Relaxed structures: Cs2SrSn2S4

In Cs2SrSn2S4, a fraction x of the Cs atoms was replaced by Rb. Every composition used one cell of 9 atoms with 2 of these sites, and the atoms and the lattice relaxed.

Cs2SrSn2S4 (C2/m), relaxed in HSE06 (VASP):
{"group": "C2/m", "cell": {"a": 18.146, "b": 4.158, "c": 8.824, "beta": 117.41}, "sites": [["Cs", "4i", 0.1195, 0, 0.5435], ["S", "4i", 0.046, 0.5, 0.8087], ["S", "4i", 0.1806, 0, 0.2266], ["Sn", "4i", 0.1901, 0.5, 0.0472], ["Sr", "2a", 0, 0, 0]]}

Cs2SrSn2S4 (C2/m), relaxed in PBEsol (GPAW):
{"group": "C2/m", "cell": {"a": 17.734, "b": 4.098, "c": 8.694, "beta": 117.62}, "sites": [["Cs", "4i", 0.1181, 0, 0.5426], ["S", "4i", 0.0444, 0.5, 0.803], ["S", "4i", 0.1837, 0, 0.2328], ["Sn", "4i", 0.1924, 0.5, 0.047], ["Sr", "2a", 0, 0, 0]]}

Cs2SrSn2S4 (C2/m), relaxed in LDA (SIESTA):
{"group": "C2/m", "cell": {"a": 17.439, "b": 4.041, "c": 8.524, "beta": 118.08}, "sites": [["Cs", "4i", 0.1159, 0, 0.5426], ["S", "4i", 0.0413, 0.5, 0.7958], ["S", "4i", 0.1862, 0, 0.2426], ["Sn", "4i", 0.1934, 0.5, 0.0486], ["Sr", "2a", 0, 0, 0]]}

CsRbSrSn2S4 (Cm), relaxed in PBEsol (GPAW):
{"group": "Cm", "cell": {"a": 17.594, "b": 4.089, "c": 8.566, "beta": 117.61}, "sites": [["Cs", "2a", 0.1153, 0, 0.5417], ["Rb", "2a", 0.3805, 0.5, 0.4578], ["S", "2a", 0.0436, 0.5, 0.8018], ["S", "2a", 0.1871, 0, 0.2376], ["S", "2a", 0.3176, 0.5, 0.761], ["S", "2a", 0.4539, 0, 0.2022], ["Sn", "2a", 0.1939, 0.5, 0.0468], ["Sn", "2a", 0.3069, 0, 0.9478], ["Sr", "2a", 0.0012, 0, 0.0033]]}

CsRbSrSn2S4 (Cm), relaxed in r2SCAN (VASP):
{"group": "Cm", "cell": {"a": 17.879, "b": 4.133, "c": 8.701, "beta": 117.71}, "sites": [["Cs", "2a", 0.3852, 0.5, 0.4592], ["Rb", "2a", 0.1198, 0, 0.5416], ["S", "2a", 0.0475, 0.5, 0.8021], ["S", "2a", 0.181, 0, 0.2364], ["S", "2a", 0.3138, 0.5, 0.7649], ["S", "2a", 0.455, 0, 0.1938], ["Sn", "2a", 0.1924, 0.5, 0.0536], ["Sn", "2a", 0.3066, 0, 0.9519], ["Sr", "2a", 0.4988, 0.5, 0.9966]]}

CsRbSrSn2S4 (Cm), relaxed in LDA (SIESTA):
{"group": "Cm", "cell": {"a": 17.304, "b": 4.033, "c": 8.393, "beta": 118.2}, "sites": [["Cs", "2a", 0.3868, 0.5, 0.4583], ["Rb", "2a", 0.116, 0, 0.5414], ["S", "2a", 0.0433, 0.5, 0.7903], ["S", "2a", 0.1852, 0, 0.2497], ["S", "2a", 0.3099, 0.5, 0.7519], ["S", "2a", 0.4603, 0, 0.2057], ["Sn", "2a", 0.1944, 0.5, 0.0547], ["Sn", "2a", 0.3052, 0, 0.9514], ["Sr", "2a", 0.4989, 0.5, 0.9964]]}

Rb2SrSn2S4 (C2/m), relaxed in PBEsol (GPAW):
{"group": "C2/m", "cell": {"a": 17.476, "b": 4.076, "c": 8.404, "beta": 117.65}, "sites": [["Rb", "4i", 0.1158, 0, 0.542], ["S", "4i", 0.0449, 0.5, 0.7949], ["S", "4i", 0.1855, 0, 0.2444], ["Sn", "4i", 0.1943, 0.5, 0.0521], ["Sr", "2a", 0, 0, 0]]}

Rb2SrSn2S4 (C2/m), relaxed in r2SCAN (VASP):
{"group": "C2/m", "cell": {"a": 17.725, "b": 4.118, "c": 8.524, "beta": 117.84}, "sites": [["Rb", "4i", 0.1154, 0, 0.5408], ["S", "4i", 0.0462, 0.5, 0.7987], ["S", "4i", 0.1847, 0, 0.2425], ["Sn", "4i", 0.194, 0.5, 0.0537], ["Sr", "2a", 0, 0, 0]]}

Rb2SrSn2S4 (C2/m), relaxed in LDA (SIESTA):
{"group": "C2/m", "cell": {"a": 17.192, "b": 4.023, "c": 8.235, "beta": 118.47}, "sites": [["Rb", "4i", 0.1127, 0, 0.5413], ["S", "4i", 0.0412, 0.5, 0.7872], ["S", "4i", 0.1891, 0, 0.2561], ["Sn", "4i", 0.1956, 0.5, 0.0549], ["Sr", "2a", 0, 0, 0]]}
